Relaxed structures: TeBr3

In TeBr3, every Te atom was replaced by S or Se. Each began in the structure of TeBr3, and the atoms and the lattice relaxed within its symmetry.

TeBr3 (Cm), relaxed in HSE06+D3 (VASP):
{"group": "Cm", "cell": {"a": 7.008, "b": 12.068, "c": 7.386, "beta": 109.17}, "sites": [["Br", "2a", 0.1837, 0.5, 0.7203], ["Br", "2a", 0.34, 0.5, 0.2519], ["Br", "4b", 0.1682, 0.1571, 0.7487], ["Br", "4b", 0.3233, 0.1584, 0.2731], ["Te", "4b", 0.002, 0.1159, 0.9996]]}

TeBr3 (Cm), relaxed in rev-vdW-DF2 (VASP):
{"group": "Cm", "cell": {"a": 6.813, "b": 11.687, "c": 7.126, "beta": 108.6}, "sites": [["Br", "2a", 0.1676, 0.5, 0.715], ["Br", "2a", 0.3288, 0.5, 0.2639], ["Br", "4b", 0.1727, 0.1617, 0.7313], ["Br", "4b", 0.3378, 0.1643, 0.2862], ["Te", "4b", 0.4967, 0.3777, 0.0006]]}

TeBr3 (Cm), relaxed in r2SCAN+D3(BJ) (VASP):
{"group": "Cm", "cell": {"a": 6.844, "b": 11.79, "c": 7.179, "beta": 108.8}, "sites": [["Br", "2a", 0.1725, 0.5, 0.7158], ["Br", "2a", 0.3342, 0.5, 0.2618], ["Br", "4b", 0.1695, 0.16, 0.736], ["Br", "4b", 0.3332, 0.1618, 0.2823], ["Te", "4b", 0.4994, 0.3802, 0.0004]]}

TeBr3 (Cm), relaxed in vdW-DF (SIESTA):
{"group": "Cm", "cell": {"a": 7.066, "b": 12.385, "c": 7.479, "beta": 109.68}, "sites": [["Br", "2a", 0.1771, 0, 0.7518], ["Br", "2a", 0.3271, 0, 0.2892], ["Br", "4b", 0.168, 0.335, 0.7121], ["Br", "4b", 0.3243, 0.3397, 0.2591], ["Te", "4b", 0.0002, 0.119, 0.0007]]}

SBr3 (Cm), unstable to distortion according to a learned potential, relaxed in rev-vdW-DF2 (VASP):
{"group": "Cm", "cell": {"a": 6.611, "b": 11.011, "c": 6.879, "beta": 111.47}, "sites": [["Br", "2a", 0.1901, 0.5, 0.6863], ["Br", "2a", 0.3132, 0.5, 0.2225], ["Br", "4b", 0.1837, 0.1566, 0.7645], ["Br", "4b", 0.3048, 0.1578, 0.2919], ["S", "4b", 0.0152, 0.1059, 0.9967]]}

SBr3 (Cm), unstable to distortion according to a learned potential, relaxed in r2SCAN+D3(BJ) (VASP):
{"group": "Cm", "cell": {"a": 6.64, "b": 11.09, "c": 6.917, "beta": 111.22}, "sites": [["Br", "2a", 0.191, 0.5, 0.6925], ["Br", "2a", 0.322, 0.5, 0.227], ["Br", "4b", 0.1777, 0.1549, 0.7667], ["Br", "4b", 0.303, 0.1552, 0.2835], ["S", "4b", 0.0182, 0.1036, 0.9975]]}

SBr3 (Cm), unstable to distortion according to a learned potential, relaxed in vdW-DF (SIESTA):
{"group": "Cm", "cell": {"a": 6.887, "b": 11.56, "c": 7.215, "beta": 112.04}, "sites": [["Br", "2a", 0.1965, 0.5, 0.6859], ["Br", "2a", 0.3115, 0.5, 0.211], ["Br", "4b", 0.1853, 0.1558, 0.7724], ["Br", "4b", 0.298, 0.1585, 0.2903], ["S", "4b", 0.0181, 0.1056, 0.9964]]}

SeBr3 (Cm), relaxed in HSE06+D3 (VASP):
{"group": "Cm", "cell": {"a": 6.872, "b": 11.699, "c": 7.314, "beta": 111.71}, "sites": [["Br", "2a", 0.1996, 0.5, 0.695], ["Br", "2a", 0.3181, 0.5, 0.2117], ["Br", "4b", 0.1844, 0.1532, 0.7768], ["Br", "4b", 0.3006, 0.1539, 0.2821], ["Se", "4b", 0.0116, 0.1058, 0.9953]]}

SeBr3 (Cm), relaxed in rev-vdW-DF2 (VASP):
{"group": "Cm", "cell": {"a": 6.665, "b": 11.305, "c": 7.038, "beta": 111.2}, "sites": [["Br", "2a", 0.1853, 0.5, 0.6889], ["Br", "2a", 0.3077, 0.5, 0.2243], ["Br", "4b", 0.1872, 0.1593, 0.757], ["Br", "4b", 0.3152, 0.1626, 0.2974], ["Se", "4b", 0.0065, 0.1129, 0.9965]]}

SeBr3 (Cm), relaxed in r2SCAN+D3(BJ) (VASP):
{"group": "Cm", "cell": {"a": 6.709, "b": 11.375, "c": 7.044, "beta": 110.74}, "sites": [["Br", "2a", 0.1863, 0.5, 0.6971], ["Br", "2a", 0.3204, 0.5, 0.2327], ["Br", "4b", 0.1787, 0.158, 0.7565], ["Br", "4b", 0.3138, 0.1596, 0.2886], ["Se", "4b", 0.0096, 0.1106, 0.9975]]}

SeBr3 (Cm), relaxed in vdW-DF (SIESTA):
{"group": "Cm", "cell": {"a": 6.963, "b": 11.937, "c": 7.415, "beta": 112.18}, "sites": [["Br", "2a", 0.1934, 0.5, 0.6817], ["Br", "2a", 0.2994, 0.5, 0.2063], ["Br", "4b", 0.1939, 0.1588, 0.7679], ["Br", "4b", 0.3057, 0.164, 0.3003], ["Se", "4b", 0.0093, 0.1122, 0.9954]]}

SeBr3 (Cm), held on the lattice of TeBr3, relaxed in HSE06+D3 (VASP):
{"group": "Cm", "cell": {"a": 7.009, "b": 12.07, "c": 7.385, "beta": 109.2}, "sites": [["Br", "2a", 0.2104, 0.5, 0.7143], ["Br", "2a", 0.3291, 0.5, 0.2226], ["Br", "4b", 0.1784, 0.1501, 0.7733], ["Br", "4b", 0.2934, 0.15, 0.2686], ["Se", "4b", 0.0139, 0.1026, 0.9972]]}

SeBr3 (Cm), held on the lattice of TeBr3, relaxed in rev-vdW-DF2 (VASP):
{"group": "Cm", "cell": {"a": 6.813, "b": 11.687, "c": 7.126, "beta": 108.6}, "sites": [["Br", "2a", 0.1957, 0.5, 0.7089], ["Br", "2a", 0.3208, 0.5, 0.2357], ["Br", "4b", 0.1806, 0.1582, 0.7549], ["Br", "4b", 0.3068, 0.1579, 0.2821], ["Se", "4b", 0.0097, 0.1095, 0.9982]]}

SeBr3 (Cm), held on the lattice of TeBr3, relaxed in r2SCAN+D3(BJ) (VASP):
{"group": "Cm", "cell": {"a": 6.844, "b": 11.789, "c": 7.179, "beta": 108.81}, "sites": [["Br", "2a", 0.1973, 0.5, 0.7121], ["Br", "2a", 0.3282, 0.5, 0.2366], ["Br", "4b", 0.1758, 0.1557, 0.7588], ["Br", "4b", 0.3048, 0.1552, 0.2758], ["Se", "4b", 0.012, 0.107, 0.9984]]}

SeBr3 (Cm), held on the lattice of TeBr3, relaxed in vdW-DF (SIESTA):
{"group": "Cm", "cell": {"a": 7.065, "b": 12.385, "c": 7.474, "beta": 109.61}, "sites": [["Br", "2a", 0.1906, 0, 0.7829], ["Br", "2a", 0.298, 0, 0.2997], ["Br", "4b", 0.2005, 0.3415, 0.7128], ["Br", "4b", 0.3118, 0.3423, 0.2352], ["Se", "4b", 0.488, 0.3916, 0.0032]]}
